Relaxed structures: Ti

Hydrostatic pressure was applied to Ti. The atoms and the lattice relaxed at each pressure.

Ti (P6/mmm), at 2 GPa, relaxed in PBE (GPAW):
{"group": "P6/mmm", "cell": {"a": 4.549, "c": 2.814}, "sites": [["Ti", "1a", 0, 0, 0], ["Ti", "2d", "1/3", "2/3", 0.5]]}

Ti (P6/mmm), at 2 GPa, relaxed in PBEsol (VASP):
{"group": "P6/mmm", "cell": {"a": 4.488, "c": 2.785}, "sites": [["Ti", "1a", 0, 0, 0], ["Ti", "2d", "1/3", "2/3", 0.5]]}

Ti (P6/mmm), at 2 GPa, relaxed in rev-vdW-DF2 (CP2K):
{"group": "P6/mmm", "cell": {"a": 4.519, "c": 2.8}, "sites": [["Ti", "1a", 0, 0, 0], ["Ti", "2d", "1/3", "2/3", 0.5]]}

Ti (P6/mmm), at 4 GPa, relaxed in PBE (GPAW):
{"group": "P6/mmm", "cell": {"a": 4.524, "c": 2.8}, "sites": [["Ti", "1a", 0, 0, 0], ["Ti", "2d", "1/3", "2/3", 0.5]]}

Ti (P6/mmm), at 4 GPa, relaxed in rev-vdW-DF2 (CP2K):
{"group": "P6/mmm", "cell": {"a": 4.494, "c": 2.787}, "sites": [["Ti", "1a", 0, 0, 0], ["Ti", "2d", "1/3", "2/3", 0.5]]}

Ti (P6/mmm), at 8 GPa, relaxed in PBE (GPAW):
{"group": "P6/mmm", "cell": {"a": 4.477, "c": 2.775}, "sites": [["Ti", "1a", 0, 0, 0], ["Ti", "2d", "1/3", "2/3", 0.5]]}

Ti (P6/mmm), at 8 GPa, relaxed in r2SCAN (VASP):
{"group": "P6/mmm", "cell": {"a": 4.473, "c": 2.774}, "sites": [["Ti", "1a", 0, 0, 0], ["Ti", "2d", "1/3", "2/3", 0.5]]}

Ti (P6/mmm), at 8 GPa, relaxed in rev-vdW-DF2 (CP2K):
{"group": "P6/mmm", "cell": {"a": 4.449, "c": 2.762}, "sites": [["Ti", "1a", 0, 0, 0], ["Ti", "2d", "1/3", "2/3", 0.5]]}
